Relaxed structures: Ca2Ru3O8

Films of Ca2Ru3O8 with (110) faces were cut to different thicknesses. Each has the bulk's composition, and bare surfaces. Indices refer to the conventional cell of the ordered crystal (C2/m). The in-plane lattice was held at the bulk's, and all atoms relaxed.

Ca2Ru3O8 (C2/m), spin-polarized, relaxed in r2SCAN:
{"group": "C2/m", "cell": {"a": 11.467, "b": 5.682, "c": 5.294, "beta": 111.24}, "sites": [["Ca", "4i", 0.2358, 0.5, 0.177], ["O", "4i", 0.0912, 0, 0.41], ["O", "4i", 0.1226, 0.5, 0.455], ["O", "8j", 0.104, 0.2346, 0.8962], ["Ru", "2a", 0, 0, 0], ["Ru", "4h", 0, 0.2855, 0.5]]}

The (110) surface of Ca2Ru3O8 (C2/m), 5.0 Å film, spin-polarized, relaxed in r2SCAN:
13
Lattice="5.2941 -0.0241 0 -2.0495 6.0615 0 0 0 16.7246" pbc="T T F"
O -0.022 5.893 6.44
O -0.927 3.04 6.729
Ca -0.027 0.901 7.017
Ru 0.443 4.327 7.098
O 2.299 4.946 7.712
O 1.498 2.509 7.795
Ru 3.257 3.294 8.362
O -0.278 4.102 8.93
O 4.214 1.641 9.012
Ru 0.776 2.285 9.627
Ca 1.246 5.71 9.708
O 2.146 3.571 9.996
O 1.241 0.718 10.284

The (110) surface of Ca2Ru3O8 (C2/m), 5.0 Å film, spin-polarized, relaxed in PBEsol:
13
Lattice="5.3638 0.0019 0 -2.0474 5.9178 0 0 0 16.7246" pbc="T T F"
O 0.027 5.788 6.398
O -0.904 2.974 6.749
Ca 0.013 0.879 7.035
Ru 0.458 4.243 7.119
O 2.326 4.841 7.693
O 1.538 2.493 7.781
Ru 3.315 3.237 8.362
O -0.271 3.978 8.944
O 4.305 1.632 9.032
Ru 0.809 2.228 9.606
Ca 1.254 5.593 9.69
O 2.171 3.498 9.976
O 1.24 0.684 10.327

The (110) surface of Ca2Ru3O8 (C2/m), 9.9 Å film, spin-polarized, relaxed in r2SCAN:
26
Lattice="5.2941 -0.0241 0 -2.0495 6.0615 0 0 0 21.69" pbc="T T F"
O -0.161 5.846 6.288
O 4.253 3.009 6.668
Ca -0.047 0.924 7.013
Ru 0.339 4.334 7.039
O 2.184 4.939 7.61
O 1.39 2.521 7.87
Ru 3.192 3.317 8.308
O -0.306 4.146 8.917
O 4.208 1.694 8.983
Ca 1.248 5.799 9.682
Ru 0.604 2.52 9.767
O 2.267 3.648 10.021
O 1.343 0.783 10.191
O -0.112 3.084 11.499
O 4.258 0.195 11.67
Ru 0.628 1.348 11.923
Ca 3.228 4.106 12.008
O 2.317 2.15 12.707
O -0.512 5.783 12.773
Ru 3.333 0.526 13.382
O -0.159 1.346 13.82
O 2.292 4.966 14.08
Ca 1.278 2.944 14.677
Ru -1.157 5.595 14.651
O 2.272 0.834 15.023
O -0.657 4.083 15.402

The (110) surface of Ca2Ru3O8 (C2/m), 9.9 Å film, spin-polarized, relaxed in PBEsol (doubtful):
26
Lattice="5.3638 0.0019 0 -2.0474 5.9178 0 0 0 21.69" pbc="T T F"
O -0.068 5.835 6.302
O -0.947 3.016 6.725
Ca 0.033 0.956 7.065
Ru 0.37 4.312 7.08
O 2.228 4.866 7.607
O 1.45 2.546 7.928
Ru 3.26 3.343 8.34
O -0.274 4.097 8.927
O 4.269 1.748 9.016
Ca 1.292 5.717 9.695
Ru 0.607 2.507 9.77
O 2.288 3.536 10.023
O 1.343 0.755 10.174
O -0.077 3.033 11.516
O 4.342 0.254 11.667
Ru 0.659 1.281 11.92
Ca 3.291 3.99 11.995
O 2.361 2.042 12.674
O -0.507 5.609 12.763
Ru 3.37 0.447 13.35
O -0.184 1.242 13.762
O 2.355 4.841 14.083
Ca 1.233 2.832 14.625
Ru -1.151 5.394 14.61
O 2.214 0.772 14.965
O -0.714 3.871 15.388

The (110) surface of Ca2Ru3O8 (C2/m), 14.9 Å film, spin-polarized, relaxed in r2SCAN:
39
Lattice="5.2941 -0.0241 0 -2.0495 6.0615 0 0 0 26.6554" pbc="T T F"
O -0.19 5.797 6.26
O 4.223 2.961 6.65
Ca -0.077 0.874 6.988
Ru 0.312 4.284 7.008
O 2.156 4.888 7.587
O 1.36 2.469 7.849
Ru 3.16 3.268 8.291
O -0.334 4.101 8.886
O 4.185 1.644 8.959
Ru 0.574 2.477 9.746
Ca 1.213 5.753 9.652
O 2.245 3.607 10.005
O 1.317 0.738 10.191
O -0.155 3.052 11.457
O 4.198 0.182 11.64
Ru 0.595 1.329 11.903
Ca 3.215 4.114 12.003
O 2.258 2.162 12.636
O -0.586 5.769 12.844
Ru 3.269 0.55 13.328
O -0.22 1.417 13.812
O 2.23 4.999 14.02
Ca 1.273 3.047 14.652
Ru -1.401 5.856 14.753
O 2.34 0.918 15.015
O -0.651 4.133 15.199
O -0.074 0.386 16.465
O 2.243 3.554 16.651
Ru -1.38 4.709 16.909
Ca 3.275 1.408 17.003
O 0.303 5.517 17.696
O -0.472 3.084 17.769
Ru 1.328 3.893 18.364
O 3.128 4.692 18.806
O 2.332 2.273 19.068
Ru 4.176 2.877 19.647
Ca 1.32 0.25 19.668
O 0.266 4.2 20.006
O 4.678 1.365 20.396

The (110) surface of Ca2Ru3O8 (C2/m), 14.9 Å film, spin-polarized, relaxed in PBEsol (doubtful):
39
Lattice="5.3638 0.0019 0 -2.0474 5.9178 0 0 0 26.6554" pbc="T T F"
O -0.072 5.833 6.285
O -0.95 3.024 6.722
Ca 0.034 0.964 7.059
Ru 0.371 4.32 7.078
O 2.224 4.875 7.605
O 1.455 2.543 7.929
Ru 3.262 3.355 8.339
O -0.275 4.112 8.925
O 4.275 1.76 9.011
Ca 1.284 5.734 9.694
Ru 0.607 2.516 9.772
O 2.286 3.55 10.023
O 1.343 0.768 10.196
O -0.115 3.054 11.488
O 4.314 0.279 11.657
Ru 0.629 1.321 11.923
Ca 3.289 4.064 12.017
O 2.318 2.108 12.644
O -0.565 5.643 12.87
Ru 3.315 0.553 13.328
O -0.217 1.38 13.785
O 2.264 4.916 14.012
Ca 1.292 2.961 14.638
Ru -1.411 5.702 14.732
O 2.315 0.828 14.999
O -0.667 3.969 15.168
O -0.078 0.337 16.459
O 2.296 3.475 16.632
Ru -1.39 4.506 16.883
Ca 3.297 1.29 16.962
O 0.306 5.264 17.645
O -0.508 2.911 17.731
Ru 1.32 3.67 18.317
O 3.127 4.482 18.726
O 2.357 2.15 19.051
Ca 1.231 0.141 19.597
Ru 4.211 2.705 19.578
O 0.168 3.999 19.934
O 4.654 1.192 20.37
